Relaxed structures: Mg6LaSc

In Mg6LaSc, every Mg atom was replaced by Li, Zn or Cd. Each began in the structure of Mg6LaSc, and the atoms and the lattice relaxed within its symmetry.

Mg6LaSc (P4/mmm), relaxed in PBEsol (VASP):
{"group": "P4/mmm", "cell": {"a": 5.116, "c": 7.32}, "sites": [["La", "1a", 0, 0, 0], ["Mg", "1b", 0, 0, 0.5], ["Mg", "1c", 0.5, 0.5, 0], ["Mg", "4i", 0, 0.5, 0.2675], ["Sc", "1d", 0.5, 0.5, 0.5]]}

Mg6LaSc (P4/mmm), relaxed in WC (SIESTA):
{"group": "P4/mmm", "cell": {"a": 5.117, "c": 7.317}, "sites": [["La", "1a", 0, 0, 0], ["Mg", "1b", 0, 0, 0.5], ["Mg", "1c", 0.5, 0.5, 0], ["Mg", "4i", 0, 0.5, 0.2683], ["Sc", "1d", 0.5, 0.5, 0.5]]}

Li6LaSc (P4/mmm), unstable to distortion according to a learned potential, relaxed in PBEsol (VASP):
{"group": "P4/mmm", "cell": {"a": 5.21, "c": 6.564}, "sites": [["La", "1a", 0, 0, 0], ["Li", "1b", 0, 0, 0.5], ["Li", "1c", 0.5, 0.5, 0], ["Li", "4i", 0, 0.5, 0.2746], ["Sc", "1d", 0.5, 0.5, 0.5]]}

Li6LaSc (P4/mmm), unstable to distortion according to a learned potential, relaxed in WC (SIESTA):
{"group": "P4/mmm", "cell": {"a": 5.176, "c": 6.675}, "sites": [["La", "1a", 0, 0, 0], ["Li", "1b", 0, 0, 0.5], ["Li", "1c", 0.5, 0.5, 0], ["Li", "4i", 0, 0.5, 0.2755], ["Sc", "1d", 0.5, 0.5, 0.5]]}

Zn6LaSc (P4/mmm), unstable to distortion according to a learned potential, relaxed in PBEsol (VASP):
{"group": "P4/mmm", "cell": {"a": 4.612, "c": 6.585}, "sites": [["La", "1a", 0, 0, 0], ["Sc", "1d", 0.5, 0.5, 0.5], ["Zn", "1b", 0, 0, 0.5], ["Zn", "1c", 0.5, 0.5, 0], ["Zn", "4i", 0, 0.5, 0.277]]}

Zn6LaSc (P4/mmm), unstable to distortion according to a learned potential, relaxed in WC (SIESTA):
{"group": "P4/mmm", "cell": {"a": 4.56, "c": 6.465}, "sites": [["La", "1a", 0, 0, 0], ["Sc", "1d", 0.5, 0.5, 0.5], ["Zn", "1b", 0, 0, 0.5], ["Zn", "1c", 0.5, 0.5, 0], ["Zn", "4i", 0, 0.5, 0.2788]]}

Cd6LaSc (P4/mmm), relaxed in PBEsol (VASP):
{"group": "P4/mmm", "cell": {"a": 4.969, "c": 7.204}, "sites": [["Cd", "1b", 0, 0, 0.5], ["Cd", "1c", 0.5, 0.5, 0], ["Cd", "4i", 0, 0.5, 0.2709], ["La", "1a", 0, 0, 0], ["Sc", "1d", 0.5, 0.5, 0.5]]}

Cd6LaSc (P4/mmm), relaxed in WC (SIESTA):
{"group": "P4/mmm", "cell": {"a": 4.886, "c": 7.239}, "sites": [["Cd", "1b", 0, 0, 0.5], ["Cd", "1c", 0.5, 0.5, 0], ["Cd", "4i", 0, 0.5, 0.2728], ["La", "1a", 0, 0, 0], ["Sc", "1d", 0.5, 0.5, 0.5]]}

Li6LaSc (P4/mmm), held on the lattice of Mg6LaSc, relaxed in r2SCAN (VASP):
{"group": "P4/mmm", "cell": {"a": 5.147, "c": 7.378}, "sites": [["La", "1a", 0, 0, 0], ["Li", "1b", 0, 0, 0.5], ["Li", "1c", 0.5, 0.5, 0], ["Li", "4i", 0, 0.5, 0.2755], ["Sc", "1d", 0.5, 0.5, 0.5]]}

Li6LaSc (P4/mmm), held on the lattice of Mg6LaSc, relaxed in PBEsol (VASP):
{"group": "P4/mmm", "cell": {"a": 5.116, "c": 7.32}, "sites": [["La", "1a", 0, 0, 0], ["Li", "1b", 0, 0, 0.5], ["Li", "1c", 0.5, 0.5, 0], ["Li", "4i", 0, 0.5, 0.2776], ["Sc", "1d", 0.5, 0.5, 0.5]]}

Li6LaSc (P4/mmm), held on the lattice of Mg6LaSc, relaxed in WC (SIESTA):
{"group": "P4/mmm", "cell": {"a": 5.116, "c": 7.318}, "sites": [["La", "1a", 0, 0, 0], ["Li", "1b", 0, 0, 0.5], ["Li", "1c", 0.5, 0.5, 0], ["Li", "4i", 0, 0.5, 0.2783], ["Sc", "1d", 0.5, 0.5, 0.5]]}
